NbVC2 (Pmmn)

This crystal was built from NbC (Fm-3m) by making a 2 + 2 superlattice of Nb and V (110) planes.

Method
The geometry is from r2SCAN (our DFT code, 500 eV cutoff) under symmetry constraints. Values from the hybrid HSE06 (our DFT code) and PBEsol (our DFT code) follow a separate relaxation.

Computing times, on virtual CPUs of a shared AMD EPYC server
Method | k-points | One run
r2SCAN (our DFT code) | 12×8×6 | 55 s on 1 CPU
r2SCAN (GPAW) | 12×8×6 | not given
PBEsol (our DFT code) | 12×8×6 | 40 s on 1 CPU
rMS-RPBEl (VASP) | 12×8×6 | not given
HISS (our DFT code) | 11×8×6 | 82 s on 4 CPUs
HSE06 (our DFT code) | 11×8×6 | 75 s on 4 CPUs
RPA@r2SCAN (VASP) | n/a | not given
One run is the wall time to compute the 8-atom cell from scratch, at fixed geometry with those k-points, plus any analysis of its bands, orbitals and charges, which differs between methods. The RPA's time for a cell covers about twenty starts of its program, on the primitive cell and several k-meshes, which count as one run.

The formation energy's elemental references include diamond-cubic C. HSE06 tends to make a metal's bands too wide and its moments too large, so a GGA is often nearer to measurement. The density of states is a broadened average over interpolated bands, and can be 20% or more from the value at the Fermi level itself.

Structure
{"space_group": "Pmmn (No. 59, origin choice 1)", "abc_angstrom": [3.063, 4.344, 6.107], "angles": [90, 90, 90], "sites": [["C", "2b", 0.5, 0, 0.1119], ["C", "2b", 0, 0.5, 0.3658], ["V", "2a", 0, 0, 0.8819], ["Nb", "2a", 0, 0, 0.3654]]}

Stability
At 0 K, PBEsol finds no imaginary vibration at the zone centre. The RPA's numerical error is about 5 meV per atom in a crystal with a clear gap and 15 in one without, or at times three times that, so it doesn't resolve smaller differences. In RPA@r2SCAN (VASP), at the r2SCAN geometry, this crystal's formation energy from the elements is −0.529 eV/atom.

Properties
Property | r2SCAN | HSE06 | PBEsol
Formation energy (eV/atom) | −0.590 | −0.569 | −0.531
Volume per atom (Å³) | 10.16 | 9.93 | 9.94
Bulk modulus (GPa) | n/a | n/a | 317
Density of states within 0.4 eV of E_F (states/eV per atom) | 0.47 | 0.35 | 0.48
Shear modulus (GPa) | n/a | n/a | 212
Debye temperature from elasticity (K) | n/a | n/a | 844

It has no band gap in r2SCAN, and the states at the Fermi level are mainly V d and Nb d. It has none in HISS or HSE06 either. The machine-learned potential SevenNet-l3i5 disagrees on the shear modulus, giving 139 GPa.